Trigonal InAuS from first principles

InAuS was modelled from InCuO (R-3m; itself made from Cu2O by substitution) by replacing O by S, then replacing Cu by Au.

r2SCAN: meta-GGA DFT (VASP), gave the structure
PBEsol: plane-wave DFT (Quantum ESPRESSO), relaxed for itself
PET-OMat-S: machine-learned potential, relaxed for itself

Computing times, on virtual CPUs of a shared AMD EPYC server
Method | k-points | One run
r2SCAN (VASP) | 6×6×6 | not given
r2SCAN (GPAW) | 6×6×6 | 17 min on 8 CPUs
PBEsol (Quantum ESPRESSO) | 6×6×6 | not given
HSE06 (VASP) | 3×3×3 | not given
PET-OMat-S | n/a | under 1 s on 1 CPU
One run is the wall time to compute the 12-atom cell from scratch, at fixed geometry with those k-points, plus any analysis of its bands, orbitals and charges, which differs between methods.

A machine-learned potential finds that this structure, once disturbed, distorts and gains at least 182 meV per atom. The formation energy's elemental references include the S8 molecule.

The crystal is trigonal (R-3m). Its primitive cell in extended XYZ format, in Å:
12
Lattice="3.1436 1.815 8.6469 -3.1436 1.815 8.6469 0 -3.6299 8.6469" pbc="T T T"
S 0 0 23.071
S 0 0 15.276
S 0 0 10.664
S 0 0 2.87
Au 1.572 0.907 4.323
Au -1.572 0.907 4.323
Au 0 -1.815 4.323
Au 0 0 12.97
In 0 0 0
In -1.572 -0.907 8.647
In 1.572 -0.907 8.647
In 0 1.815 8.647

Property | r2SCAN | PBEsol | PET-OMat-S
Formation energy (eV/atom) | −0.075 | 0.010 | −0.011
Volume per atom (Å³) | 24.67 | 23.74 | 26.28
Bulk modulus (GPa) | n/a | n/a | 28

It has no band gap in r2SCAN.

At 0 K, PET-OMat-S finds it unstable, with imaginary vibration at the zone centre (down to 55i cm⁻¹).